Relaxed structures: GaAl3P4

Biaxial strain was applied to GaAl3P4 in the (100) plane. Positive strain is tensile. Indices refer to the conventional cell of the ordered crystal (Pmm2). On the cubic axes of the simpler crystal in which Al and Ga aren't told apart, (100) is of the type {110}. The atoms and the rest of the lattice relaxed, so that the only stress is the imposed one.

GaAl3P4 (Pmm2), relaxed in PBEsol (VASP):
{"group": "Pmm2", "cell": {"a": 3.866, "b": 7.732, "c": 5.456}, "sites": [["Al", "1a", 0, 0, 0], ["Al", "2h", 0.5, 0.2506, 0.5], ["Ga", "1b", 0, 0.5, 0.9999], ["P", "1c", 0.5, 0, 0.7494], ["P", "1d", 0.5, 0.5, 0.751], ["P", "2g", 0, 0.2506, 0.2499]]}

GaAl3P4 (Pmm2), relaxed in GAM (VASP):
{"group": "Pmm2", "cell": {"a": 3.875, "b": 7.749, "c": 5.473}, "sites": [["Al", "1a", 0, 0, 0.9999], ["Al", "2h", 0.5, 0.2492, 0.5], ["Ga", "1b", 0, 0.5, 0], ["P", "1c", 0.5, 0, 0.7508], ["P", "1d", 0.5, 0.5, 0.746], ["P", "2g", 0, 0.2482, 0.2517]]}

GaAl3P4 (Pmm2), -1.5% biaxial strain in the (100) plane, relaxed in PBEsol (VASP):
{"group": "Pmm2", "cell": {"a": 3.905, "b": 7.615, "c": 5.374}, "sites": [["Al", "1a", 0, 0, 0.998], ["Al", "2h", 0.5, 0.2505, 0.4979], ["Ga", "1b", 0, 0.5, 0.9978], ["P", "1c", 0.5, 0, 0.7516], ["P", "1d", 0.5, 0.5, 0.7528], ["P", "2g", 0, 0.2506, 0.252]]}

GaAl3P4 (Pmm2), -1.5% biaxial strain in the (100) plane, relaxed in GAM (VASP):
{"group": "Pmm2", "cell": {"a": 3.907, "b": 7.628, "c": 5.393}, "sites": [["Al", "1a", 0, 0, 0.9983], ["Al", "2h", 0.5, 0.2491, 0.4983], ["Ga", "1b", 0, 0.5, 0.9982], ["P", "1c", 0.5, 0, 0.7526], ["P", "1d", 0.5, 0.5, 0.7475], ["P", "2g", 0, 0.2482, 0.2534]]}

GaAl3P4 (Pmm2), -0.75% biaxial strain in the (100) plane, relaxed in PBEsol (VASP):
{"group": "Pmm2", "cell": {"a": 3.885, "b": 7.673, "c": 5.415}, "sites": [["Al", "1a", 0, 0, 0.999], ["Al", "2h", 0.5, 0.2505, 0.499], ["Ga", "1b", 0, 0.5, 0.9989], ["P", "1c", 0.5, 0, 0.7505], ["P", "1d", 0.5, 0.5, 0.7518], ["P", "2g", 0, 0.2506, 0.2509]]}

GaAl3P4 (Pmm2), -0.75% biaxial strain in the (100) plane, relaxed in GAM (VASP):
{"group": "Pmm2", "cell": {"a": 3.891, "b": 7.686, "c": 5.434}, "sites": [["Al", "1a", 0, 0, 0.9991], ["Al", "2h", 0.5, 0.2491, 0.4992], ["Ga", "1b", 0, 0.5, 0.9991], ["P", "1c", 0.5, 0, 0.7517], ["P", "1d", 0.5, 0.5, 0.7468], ["P", "2g", 0, 0.2482, 0.2525]]}

GaAl3P4 (Pmm2), +0.75% biaxial strain in the (100) plane, relaxed in PBEsol (VASP):
{"group": "Pmm2", "cell": {"a": 3.848, "b": 7.789, "c": 5.497}, "sites": [["Al", "1a", 0, 0, 0.0008], ["Al", "2h", 0.5, 0.2506, 0.5009], ["Ga", "1b", 0, 0.5, 0.0007], ["P", "1c", 0.5, 0, 0.7485], ["P", "1d", 0.5, 0.5, 0.7502], ["P", "2g", 0, 0.2506, 0.249]]}

GaAl3P4 (Pmm2), +0.75% biaxial strain in the (100) plane, relaxed in GAM (VASP):
{"group": "Pmm2", "cell": {"a": 3.861, "b": 7.802, "c": 5.516}, "sites": [["Al", "1a", 0, 0, 0.0006], ["Al", "2h", 0.5, 0.2492, 0.5007], ["Ga", "1b", 0, 0.5, 0.0004], ["P", "1c", 0.5, 0, 0.7502], ["P", "1d", 0.5, 0.5, 0.7453], ["P", "2g", 0, 0.2482, 0.2511]]}

GaAl3P4 (Pmm2), +1.5% biaxial strain in the (100) plane, relaxed in PBEsol (VASP):
{"group": "Pmm2", "cell": {"a": 3.832, "b": 7.847, "c": 5.537}, "sites": [["Al", "1a", 0, 0, 0.0016], ["Al", "2h", 0.5, 0.2506, 0.5017], ["Ga", "1b", 0, 0.5, 0.0015], ["P", "1c", 0.5, 0, 0.7477], ["P", "1d", 0.5, 0.5, 0.7495], ["P", "2g", 0, 0.2506, 0.2482]]}

GaAl3P4 (Pmm2), +1.5% biaxial strain in the (100) plane, relaxed in GAM (VASP):
{"group": "Pmm2", "cell": {"a": 3.847, "b": 7.86, "c": 5.557}, "sites": [["Al", "1a", 0, 0, 0.0015], ["Al", "2h", 0.5, 0.2491, 0.5013], ["Ga", "1b", 0, 0.5, 0.0006], ["P", "1c", 0.5, 0, 0.7498], ["P", "1d", 0.5, 0.5, 0.7446], ["P", "2g", 0, 0.2482, 0.2505]]}

GaAl3P4 (Pmm2), +1.5% biaxial strain in the (100) plane, other dimensions held, relaxed in PBEsol (VASP):
{"group": "Pmm2", "cell": {"a": 3.865, "b": 7.847, "c": 5.537}, "sites": [["Al", "1a", 0, 0, 0.0009], ["Al", "2h", 0.5, 0.2506, 0.501], ["Ga", "1b", 0, 0.5, 0.0009], ["P", "1c", 0.5, 0, 0.7484], ["P", "1d", 0.5, 0.5, 0.7499], ["P", "2g", 0, 0.2506, 0.2489]]}

GaAl3P4 (Pmm2), +1.5% biaxial strain in the (100) plane, other dimensions held, relaxed in GAM (VASP):
{"group": "Pmm2", "cell": {"a": 3.876, "b": 7.86, "c": 5.557}, "sites": [["Al", "1a", 0, 0, 0.001], ["Al", "2h", 0.5, 0.249, 0.5008], ["Ga", "1b", 0, 0.5, 0.0002], ["P", "1c", 0.5, 0, 0.7503], ["P", "1d", 0.5, 0.5, 0.7449], ["P", "2g", 0, 0.2482, 0.251]]}
